Computed properties of Fe4SeTe3 (P-6m2)

This crystal was modelled from Mn4SeTe3 (P-6m2) by replacing Mn by Fe.

How was it computed?
Structure relaxed by PBEsol in the program GPAW. Also run on that structure: r2SCAN (VASP). Relaxed separately: the machine-learned potential PET-OMat-S.

Computing times, on virtual CPUs of a shared server
Method | k-points | One run
PBEsol (GPAW) | 10×10×3 | 1.8 min on 4 CPUs
r2SCAN (VASP) | 10×10×3 | not given
PET-OMat-S | n/a | under 1 s on 1 CPU
One run is the wall time to compute the 8-atom cell from scratch, at fixed geometry with those k-points, plus any analysis of its bands, orbitals and charges, which differs between methods.

The density of states is a broadened average over interpolated bands, and can be 20% or more from the value at the Fermi level itself. Bulk Fe4SeTe3 was computed with parallel spins. At its relaxed geometry under PBEsol, one antiparallel start ends about 115 meV per magnetic atom higher, and no other order was tried.

Where are the atoms?
The crystal is hexagonal (P-6m2). Its primitive cell in JSON:
{"lattice_angstrom": [[3.9537, 0.0, 0.0], [-1.9769, 3.424, 0.0], [0.0, 0.0, 9.8939]], "species": ["Fe", "Fe", "Fe", "Fe", "Se", "Te", "Te", "Te"], "fractional": [[0.0, 0.0, 0.1201], [0.0, 0.0, 0.6258], [0.0, 0.0, 0.3742], [0.0, 0.0, 0.8799], [0.6667, 0.3333, 0.0], [0.6667, 0.3333, 0.5], [0.3333, 0.6667, 0.2445], [0.3333, 0.6667, 0.7555]]}

What does the calculation predict?
Property | PBEsol | PET-OMat-S | r2SCAN
Formation energy (eV/atom) | −0.021 | 0.068 | n/a
Spin moment per atom (μB) | 0.78 | n/a | 1.12
Volume per atom (Å³) | 16.74 | 18.35 | n/a
Bulk modulus (GPa) | n/a | 31 | n/a
Density of states at E_F (states/eV per atom) | 0.95 | n/a | 0.77

It has no band gap in PBEsol, and the states at the Fermi level are mainly Fe d.

What has been measured?
A sample of this composition has been made, with a cell that fits P4/nmm (Bendele et al., 2010).

What is known of its stability?
At 0 K, PET-OMat-S finds no imaginary vibration in a supercell of 32 atoms.